Relaxed structures: CaPd5

In CaPd5, every Pd atom was replaced by Cu or Pt. Each began in the structure of CaPd5, and the atoms and the lattice relaxed within its symmetry.

CaPd5 (P6/mmm), relaxed in WC (GPAW):
{"group": "P6/mmm", "cell": {"a": 5.273, "c": 4.401}, "sites": [["Ca", "1a", 0, 0, 0], ["Pd", "2c", "1/3", "2/3", 0], ["Pd", "3g", 0, 0.5, 0.5]]}

CaPd5 (P6/mmm), relaxed in r2SCAN (our DFT code):
{"group": "P6/mmm", "cell": {"a": 5.294, "c": 4.422}, "sites": [["Ca", "1a", 0, 0, 0], ["Pd", "2c", "1/3", "2/3", 0], ["Pd", "3g", 0, 0.5, 0.5]]}

CaPd5 (P6/mmm), relaxed in PW91 (SIESTA):
{"group": "P6/mmm", "cell": {"a": 5.334, "c": 4.461}, "sites": [["Ca", "1a", 0, 0, 0], ["Pd", "2c", "1/3", "2/3", 0], ["Pd", "3g", 0, 0.5, 0.5]]}

CaCu5 (P6/mmm), relaxed in WC (GPAW):
{"group": "P6/mmm", "cell": {"a": 5.029, "c": 4.021}, "sites": [["Ca", "1a", 0, 0, 0], ["Cu", "2c", "1/3", "2/3", 0], ["Cu", "3g", 0, 0.5, 0.5]]}

CaCu5 (P6/mmm), relaxed in r2SCAN (our DFT code):
{"group": "P6/mmm", "cell": {"a": 5.04, "c": 4.016}, "sites": [["Ca", "1a", 0, 0, 0], ["Cu", "2c", "1/3", "2/3", 0], ["Cu", "3g", 0, 0.5, 0.5]]}

CaPt5 (P6/mmm), relaxed in WC (GPAW):
{"group": "P6/mmm", "cell": {"a": 5.328, "c": 4.39}, "sites": [["Ca", "1a", 0, 0, 0], ["Pt", "2c", "1/3", "2/3", 0], ["Pt", "3g", 0, 0.5, 0.5]]}

CaCu5 (P6/mmm), held on the lattice of CaPd5, relaxed in PBEsol (our DFT code):
{"group": "P6/mmm", "cell": {"a": 5.257, "c": 4.385}, "sites": [["Ca", "1a", 0, 0, 0], ["Cu", "2c", "1/3", "2/3", 0], ["Cu", "3g", 0, 0.5, 0.5]]}

CaCu5 (P6/mmm), held on the lattice of CaPd5, relaxed in WC (GPAW):
{"group": "P6/mmm", "cell": {"a": 5.273, "c": 4.401}, "sites": [["Ca", "1a", 0, 0, 0], ["Cu", "2c", "1/3", "2/3", 0], ["Cu", "3g", 0, 0.5, 0.5]]}

CaCu5 (P6/mmm), held on the lattice of CaPd5, relaxed in r2SCAN (our DFT code):
{"group": "P6/mmm", "cell": {"a": 5.295, "c": 4.422}, "sites": [["Ca", "1a", 0, 0, 0], ["Cu", "2c", "1/3", "2/3", 0], ["Cu", "3g", 0, 0.5, 0.5]]}

CaCu5 (P6/mmm), held on the lattice of CaPd5, relaxed in PW91 (SIESTA):
{"group": "P6/mmm", "cell": {"a": 5.335, "c": 4.461}, "sites": [["Ca", "1a", 0, 0, 0], ["Cu", "2c", "1/3", "2/3", 0], ["Cu", "3g", 0, 0.5, 0.5]]}
